Relaxed structures: ZrIr3B4

The amount of Hf in ZrIr3B4 was varied, by putting it in place of one Zr atom in cells of 48 and 32 atoms. In each cell the atoms and the lattice relaxed.

ZrIr3B4 (P63/m), relaxed in r2SCAN+SOC:
{"group": "P6_3/m", "cell": {"a": 7.582, "c": 3.528}, "sites": [["B", "2b", 0, 0, 0], ["B", "6h", 0.0505, 0.6032, 0.25], ["Ir", "6h", 0.0743, 0.3311, 0.25], ["Zr", "2d", "1/3", "2/3", 0.75]]}

ZrIr3B4 (P63/m), relaxed in HISS:
{"group": "P6_3/m", "cell": {"a": 7.548, "c": 3.48}, "sites": [["B", "2b", 0, 0, 0], ["B", "6h", 0.0516, 0.6038, 0.25], ["Ir", "6h", 0.0745, 0.3313, 0.25], ["Zr", "2d", "1/3", "2/3", 0.75]]}

Hf substituting for Zr in ZrIr3B4 (P63/m), 16.7% Hf, relaxed in r2SCAN:
{"group": "R3", "cell": {"a": 13.132, "c": 10.578}, "sites": [["B", "9b", 0.0002, 0.6667, 0.6667], ["B", "9b", 0.0004, 0.667, 0.8333], ["B", "9b", 0.0519, 0.1669, 0.7494], ["B", "9b", 0.0519, 0.167, 0.4174], ["B", "9b", 0.0519, 0.1674, 0.0835], ["B", "9b", 0.1673, 0.4491, 0.2499], ["B", "9b", 0.1673, 0.4487, 0.9167], ["B", "9b", 0.1674, 0.4489, 0.5831], ["Hf", "3a", 0, 0, 0.5833], ["Ir", "9b", 0.0606, 0.5318, 0.2501], ["Ir", "9b", 0.0609, 0.5317, 0.917], ["Ir", "9b", 0.061, 0.5318, 0.5833], ["Ir", "9b", 0.1958, 0.7276, 0.75], ["Ir", "9b", 0.1962, 0.7275, 0.0837], ["Ir", "9b", 0.1962, 0.7274, 0.416], ["Zr", "3a", 0, 0, 0.2502], ["Zr", "3a", 0, 0, 0.917], ["Zr", "9b", 0, 0.3333, 0.7498]]}

Hf substituting for Zr in ZrIr3B4 (P63/m), 16.7% Hf, relaxed in PBEsol:
{"group": "R3", "cell": {"a": 13.037, "c": 10.563}, "sites": [["B", "9b", 0.0001, 0.6667, 0.6667], ["B", "9b", 0.0003, 0.6669, 0.8333], ["B", "9b", 0.0516, 0.1671, 0.4173], ["B", "9b", 0.0516, 0.1671, 0.7495], ["B", "9b", 0.0516, 0.1674, 0.0835], ["B", "9b", 0.1673, 0.4493, 0.2499], ["B", "9b", 0.1674, 0.4491, 0.9167], ["B", "9b", 0.1675, 0.4492, 0.5831], ["Hf", "3a", 0, 0, 0.5834], ["Ir", "9b", 0.0611, 0.5333, 0.2501], ["Ir", "9b", 0.0614, 0.5332, 0.917], ["Ir", "9b", 0.0614, 0.5333, 0.5833], ["Ir", "9b", 0.1947, 0.728, 0.75], ["Ir", "9b", 0.195, 0.7279, 0.0836], ["Ir", "9b", 0.1951, 0.7279, 0.4161], ["Zr", "3a", 0, 0, 0.2502], ["Zr", "3a", 0, 0, 0.917], ["Zr", "9b", 0, 0.3333, 0.7498]]}

Hf substituting for Zr in ZrIr3B4 (P63/m), 16.7% Hf, relaxed in r2SCAN+SOC:
{"group": "R3", "cell": {"a": 13.117, "c": 10.589}, "sites": [["B", "9b", 0.0002, 0.6667, 0.6667], ["B", "9b", 0.0005, 0.6671, 0.8333], ["B", "9b", 0.0518, 0.1671, 0.7493], ["B", "9b", 0.0518, 0.1671, 0.4174], ["B", "9b", 0.0518, 0.1675, 0.0835], ["B", "9b", 0.1674, 0.4493, 0.2499], ["B", "9b", 0.1675, 0.4489, 0.9168], ["B", "9b", 0.1676, 0.4491, 0.5831], ["Hf", "3a", 0, 0, 0.5833], ["Ir", "9b", 0.0604, 0.5318, 0.25], ["Ir", "9b", 0.0607, 0.5316, 0.917], ["Ir", "9b", 0.0608, 0.5318, 0.5832], ["Ir", "9b", 0.1956, 0.7273, 0.75], ["Ir", "9b", 0.196, 0.7273, 0.0838], ["Ir", "9b", 0.1961, 0.7271, 0.416], ["Zr", "3a", 0, 0, 0.2502], ["Zr", "3a", 0, 0, 0.9169], ["Zr", "9b", 0, 0.3333, 0.7499]]}

Hf substituting for Zr in ZrIr3B4 (P63/m), 16.7% Hf, relaxed in HSE06:
{"group": "R3", "cell": {"a": 13.097, "c": 10.499}, "sites": [["B", "9b", 0.0003, 0.6669, 0.3334], ["B", "9b", 0.0004, 0.667, 0.5], ["B", "9b", 0.0521, 0.167, 0.7502], ["B", "9b", 0.0521, 0.1667, 0.0839], ["B", "9b", 0.0522, 0.1667, 0.4163], ["B", "9b", 0.1667, 0.4482, 0.9165], ["B", "9b", 0.167, 0.4481, 0.5834], ["B", "9b", 0.167, 0.4483, 0.2497], ["Hf", "3a", 0, 0, 0.2501], ["Ir", "9b", 0.0609, 0.532, 0.9168], ["Ir", "9b", 0.0613, 0.5321, 0.25], ["Ir", "9b", 0.0613, 0.5319, 0.5836], ["Ir", "9b", 0.1958, 0.7279, 0.4166], ["Ir", "9b", 0.1962, 0.7278, 0.7503], ["Ir", "9b", 0.1963, 0.7278, 0.0827], ["Zr", "3a", 0, 0, 0.5837], ["Zr", "3a", 0, 0, 0.917], ["Zr", "9b", 0, 0.3334, 0.0831]]}

Hf substituting for Zr in ZrIr3B4 (P63/m), 25% Hf, relaxed in r2SCAN:
{"group": "P-6", "cell": {"a": 7.585, "c": 7.044}, "sites": [["B", "2i", "2/3", "1/3", 0.125], ["B", "2i", "2/3", "1/3", 0.3749], ["B", "3j", 0.1143, 0.3833, 0], ["B", "3k", 0.1139, 0.3841, 0.5], ["B", "6l", 0.0632, 0.7811, 0.2491], ["Hf", "1a", 0, 0, 0], ["Ir", "3j", 0.4103, 0.4078, 0], ["Ir", "3k", 0.4095, 0.4072, 0.5], ["Ir", "6l", 0.3348, 0.0762, 0.2495], ["Zr", "1b", 0, 0, 0.5], ["Zr", "2h", "1/3", "2/3", 0.25]]}

Hf substituting for Zr in ZrIr3B4 (P63/m), 25% Hf, relaxed in PBEsol:
{"group": "P-6", "cell": {"a": 7.529, "c": 7.038}, "sites": [["B", "2h", "1/3", "2/3", 0.1251], ["B", "2h", "1/3", "2/3", 0.375], ["B", "3j", 0.3837, 0.1141, 0], ["B", "3k", 0.3832, 0.1145, 0.5], ["B", "6l", 0.2825, 0.2188, 0.2507], ["Hf", "1b", 0, 0, 0.5], ["Ir", "3j", 0.005, 0.5948, 0], ["Ir", "3k", 0.005, 0.5942, 0.5], ["Ir", "6l", 0.0768, 0.3375, 0.2504], ["Zr", "1a", 0, 0, 0], ["Zr", "2i", "2/3", "1/3", 0.25]]}

Hf substituting for Zr in ZrIr3B4 (P63/m), 25% Hf, relaxed in r2SCAN+SOC:
{"group": "P-6", "cell": {"a": 7.577, "c": 7.05}, "sites": [["B", "2i", "2/3", "1/3", 0.125], ["B", "2i", "2/3", "1/3", 0.3749], ["B", "3j", 0.1144, 0.3829, 0], ["B", "3k", 0.1139, 0.3837, 0.5], ["B", "6l", 0.0636, 0.7811, 0.2491], ["Hf", "1a", 0, 0, 0], ["Ir", "3j", 0.4108, 0.4082, 0], ["Ir", "3k", 0.41, 0.4074, 0.5], ["Ir", "6l", 0.3349, 0.0767, 0.2495], ["Zr", "1b", 0, 0, 0.5], ["Zr", "2h", "1/3", "2/3", 0.25]]}

Hf substituting for Zr in ZrIr3B4 (P63/m), 25% Hf, relaxed in HSE06:
{"group": "P-6", "cell": {"a": 7.566, "c": 6.991}, "sites": [["B", "2i", "2/3", "1/3", 0.125], ["B", "2i", "2/3", "1/3", 0.3748], ["B", "3j", 0.1146, 0.3847, 0], ["B", "3k", 0.1143, 0.3849, 0.5], ["B", "6l", 0.0625, 0.7811, 0.2494], ["Hf", "1a", 0, 0, 0], ["Ir", "3j", 0.4099, 0.4074, 0], ["Ir", "3k", 0.4094, 0.4069, 0.5], ["Ir", "6l", 0.335, 0.0759, 0.2497], ["Zr", "1b", 0, 0, 0.5], ["Zr", "2h", "1/3", "2/3", 0.25]]}

Hf substituting for Zr in ZrIr3B4 (P63/m), 25% Hf, relaxed in HISS:
{"group": "P-6", "cell": {"a": 7.545, "c": 6.955}, "sites": [["B", "2i", "2/3", "1/3", 0.1252], ["B", "2i", "2/3", "1/3", 0.375], ["B", "3j", 0.1146, 0.7298, 0], ["B", "3k", 0.1149, 0.7304, 0.5], ["B", "6l", 0.0629, 0.2814, 0.2506], ["Hf", "1b", 0, 0, 0.5], ["Ir", "3j", 0.4102, 0.0025, 0], ["Ir", "3k", 0.4107, 0.0024, 0.5], ["Ir", "6l", 0.3349, 0.2583, 0.2503], ["Zr", "1a", 0, 0, 0], ["Zr", "2h", "1/3", "2/3", 0.25]]}
